Relaxed structures: InGa3

The outermost plane of Ga on both faces of a (100) film of InGa3 was replaced by Zn, Pd or Sn. The film has 16 atoms in its cell. They relaxed, at the in-plane lattice that an earlier step gave it.

A (100) film of InGa3, about 8 Å thick ({110} on the underlying tetragonal axes), relaxed in PBEsol:
16
Lattice="9.5648 0 0 0 4.0679 0 0 0 19.1019" pbc="T T F"
In 4.782 2.034 6.113
Ga 0 2.034 6.43
Ga 2.404 0 6.678
Ga 7.161 0 6.678
Ga 4.782 0 8.422
In 0 0 8.578
Ga 2.496 2.034 8.576
Ga 7.069 2.034 8.576
Ga 2.287 0 10.526
Ga 7.278 0 10.526
In 4.782 2.034 10.524
Ga 0 2.034 10.68
Ga 2.379 2.034 12.423
Ga 7.186 2.034 12.423
Ga 4.782 0 12.672
In 0 0 12.988

A (100) film of InGa3, about 8 Å thick ({110} on the underlying tetragonal axes), with Zn for the outermost Ga, relaxed in PBEsol:
16
Lattice="9.5648 0 0 0 4.0679 0 0 0 19.8682" pbc="T T F"
In 4.782 2.034 6.512
Ga 1.925 0 6.951
Ga 7.64 0 6.951
Zn 0 2.034 7.022
Ga 4.782 0 8.577
Ga 2.369 2.034 8.91
Ga 7.196 2.034 8.91
In 0 0 9.269
In 4.782 2.034 10.599
Ga 2.413 0 10.958
Ga 7.152 0 10.958
Ga 0 2.034 11.291
Zn 4.782 0 12.846
Ga 2.858 2.034 12.917
Ga 6.707 2.034 12.917
In 0 0 13.356

A (100) film of InGa3, about 8 Å thick ({110} on the underlying tetragonal axes), with Pd for the outermost Ga, relaxed in PBEsol:
16
Lattice="9.5648 0 0 0 4.0679 0 0 0 19.8682" pbc="T T F"
In 4.782 2.034 6.167
Ga 1.632 0 7.162
Ga 7.933 0 7.162
Pd 0 2.034 7.84
Ga 4.782 0 8.077
Ga 2.289 2.034 8.956
Ga 7.276 2.034 8.956
In 0 0 9.745
In 4.782 2.034 10.123
Ga 2.494 0 10.913
Ga 7.071 0 10.913
Ga 0 2.034 11.791
Pd 4.782 0 12.028
Ga 3.151 2.034 12.706
Ga 6.414 2.034 12.706
In 0 0 13.701

A (100) film of InGa3, about 8 Å thick ({110} on the underlying tetragonal axes), with Sn for the outermost Ga, relaxed in PBEsol:
16
Lattice="9.5648 0 0 0 4.0679 0 0 0 19.8682" pbc="T T F"
In 4.782 2.034 6.538
Sn 0 2.034 6.645
Ga 2.375 0 6.917
Ga 7.19 0 6.917
Ga 4.782 0 8.798
Ga 2.468 2.034 8.909
Ga 7.097 2.034 8.909
In 0 0 8.966
In 4.782 2.034 10.903
Ga 2.314 0 10.959
Ga 7.251 0 10.959
Ga 0 2.034 11.07
Ga 2.407 2.034 12.951
Ga 7.158 2.034 12.951
Sn 4.782 0 13.223
In 0 0 13.33
